Relaxed structures: Zn6MnO8

In Zn6MnO8, every Mn atom was replaced by Sn or W. Each began in the structure of Zn6MnO8, and the atoms and the lattice relaxed within its symmetry.

Zn6MnO8 (Fm-3m), spin-polarized, relaxed in LDA:
{"group": "Fm-3m", "cell": {"a": 8.369}, "sites": [["Mn", "4a", 0, 0, 0], ["O", "8c", 0.25, 0.25, 0.25], ["O", "24e", 0, 0, 0.2254], ["Zn", "24d", 0, 0.25, 0.25]]}
